Relaxed structures: Ti3Al7

One point defect at a time was put into Ti3Al7: Al vacancy (site 1 of 4); Al-on-Ti antisite (next to 10 Al and 2 Ti). The perfect cell has 30 atoms. Its lattice was held, and the atoms relaxed.

Ti3Al7 (P-1), relaxed in r2SCAN:
{"group": "P-1", "cell": {"a": 3.896, "b": 5.63, "c": 7.501, "alpha": 99.26, "beta": 105.05, "gamma": 90.0}, "sites": [["Al", "1c", 0, 0.5, 0], ["Al", "2i", 0.2048, 0.1033, 0.4097], ["Al", "2i", 0.3951, 0.7062, 0.7902], ["Al", "2i", 0.4019, 0.2022, 0.8038], ["Ti", "1a", 0, 0, 0], ["Ti", "2i", 0.1901, 0.5921, 0.3806]]}

Ti3Al7 (P-1), relaxed in PBEsol:
{"group": "P-1", "cell": {"a": 3.884, "b": 5.614, "c": 7.485, "alpha": 80.69, "beta": 74.96, "gamma": 90.0}, "sites": [["Al", "1c", 0, 0.5, 0], ["Al", "2i", 0.2051, 0.1042, 0.5899], ["Al", "2i", 0.3948, 0.7057, 0.2104], ["Al", "2i", 0.4021, 0.202, 0.1957], ["Ti", "1a", 0, 0, 0], ["Ti", "2i", 0.1901, 0.5922, 0.6196]]}

A neutral Al vacancy (site 1 of 4) in Ti3Al7 (P-1), 30-atom cell, relaxed in r2SCAN:
{"group": "P-1", "cell": {"a": 6.847, "b": 7.501, "c": 9.614, "alpha": 107.74, "beta": 91.16, "gamma": 90.89}, "sites": [["Al", "2i", 0.164, 0.8024, 0.3687], ["Al", "2i", 0.1641, 0.4071, 0.2673], ["Al", "2i", 0.165, 0.7945, 0.8717], ["Al", "2i", 0.1675, 0.5948, 0.064], ["Al", "2i", 0.1686, 0.9995, 0.665], ["Al", "2i", 0.173, 0.2106, 0.4665], ["Al", "2i", 0.1751, 0.1902, 0.967], ["Al", "2i", 0.4891, 0.7947, 0.1993], ["Al", "2i", 0.4977, 0.1911, 0.292], ["Al", "2i", 0.4992, 0.5915, 0.3964], ["Ti", "1f", 0.5, 0, 0.5], ["Ti", "2i", 0.1574, 0.0007, 0.1705], ["Ti", "2i", 0.1651, 0.6206, 0.5756], ["Ti", "2i", 0.173, 0.3787, 0.7629], ["Ti", "2i", 0.497, 0.6168, 0.9067]]}

A neutral Al vacancy (site 1 of 4) in Ti3Al7 (P-1), 30-atom cell, relaxed in PBEsol:
{"group": "P-1", "cell": {"a": 6.827, "b": 7.485, "c": 9.585, "alpha": 107.76, "beta": 91.17, "gamma": 90.83}, "sites": [["Al", "2i", 0.1633, 0.4072, 0.2673], ["Al", "2i", 0.1641, 0.8028, 0.3687], ["Al", "2i", 0.1663, 0.7943, 0.8721], ["Al", "2i", 0.1672, 0.5943, 0.0639], ["Al", "2i", 0.1689, 0.9994, 0.665], ["Al", "2i", 0.173, 0.2115, 0.4667], ["Al", "2i", 0.1775, 0.1883, 0.9672], ["Al", "2i", 0.489, 0.7951, 0.1982], ["Al", "2i", 0.4973, 0.1895, 0.2899], ["Al", "2i", 0.4995, 0.5914, 0.3963], ["Ti", "1f", 0.5, 0, 0.5], ["Ti", "2i", 0.1563, 0.0006, 0.1706], ["Ti", "2i", 0.1656, 0.6209, 0.5759], ["Ti", "2i", 0.1734, 0.3784, 0.7631], ["Ti", "2i", 0.4967, 0.6149, 0.9065]]}

A neutral Al-on-Ti antisite (next to 10 Al and 2 Ti) in Ti3Al7 (P-1), 30-atom cell, relaxed in r2SCAN:
30
Lattice="0.9396 -3.8963 -5.5512 7.2433 1.9481 0.0022 -0.9396 -7.7926 5.5512" pbc="T T T"
Al 3.753 -3.889 -4.989
Al 6.568 -3.868 -4.414
Ti 5.043 -5.824 -3.279
Ti 5.006 -1.958 -3.256
Al 0.537 -3.886 -2.778
Al 3.36 -3.906 -2.205
Al 5.986 -7.799 -1.649
Al 6.088 -3.886 -1.633
Al 6.005 0 -1.636
Al 1.622 -5.846 -1.136
Al 1.604 -1.936 -1.121
Al 4.38 -5.886 -0.555
Al 4.373 -1.898 -0.544
Ti 7.211 -5.841 -0.014
Ti 7.215 -1.949 0.001
Al 2.841 -7.814 0.574
Al 2.834 -3.882 0.591
Al 5.631 -7.815 1.122
Al 5.605 -3.897 1.116
Al 1.223 -5.84 1.6
Al 1.243 -1.911 1.64
Al 1.239 -9.787 1.653
Ti 4.103 -5.86 2.259
Al 6.773 -5.86 2.764
Al -0.464 -3.889 2.768
Ti 2.195 -7.758 3.261
Ti 2.19 -3.936 3.296
Al 0.642 -5.853 4.429
Al 3.416 -5.854 4.986
Ti 6.261 -5.835 5.511

A neutral Al-on-Ti antisite (next to 10 Al and 2 Ti) in Ti3Al7 (P-1), 30-atom cell, relaxed in PBEsol:
30
Lattice="0.94 -3.8843 -5.5348 7.2291 1.9422 -0.0008 -0.94 -7.7687 5.5348" pbc="T T T"
Al 3.748 -3.875 -4.977
Al 6.558 -3.855 -4.404
Ti 5.042 -5.81 -3.275
Ti 5.003 -1.948 -3.248
Al 0.538 -3.872 -2.768
Al 3.369 -3.895 -2.205
Al 5.972 -7.778 -1.649
Al 6.079 -3.876 -1.632
Al 5.989 0.003 -1.636
Al 1.616 -5.83 -1.13
Al 1.594 -1.928 -1.116
Al 4.371 -5.873 -0.559
Al 4.363 -1.889 -0.549
Ti 7.195 -5.825 -0.017
Ti 7.196 -1.943 -0.002
Al 2.836 -7.79 0.577
Al 2.829 -3.871 0.594
Al 5.623 -7.79 1.117
Al 5.597 -3.888 1.107
Al 1.22 -5.822 1.597
Al 1.244 -1.908 1.637
Al 1.24 -9.753 1.651
Ti 4.092 -5.843 2.249
Al 6.757 -5.84 2.754
Al -0.463 -3.881 2.759
Ti 2.185 -7.729 3.251
Ti 2.181 -3.928 3.287
Al 0.633 -5.835 4.417
Al 3.405 -5.834 4.965
Ti 6.245 -5.815 5.495
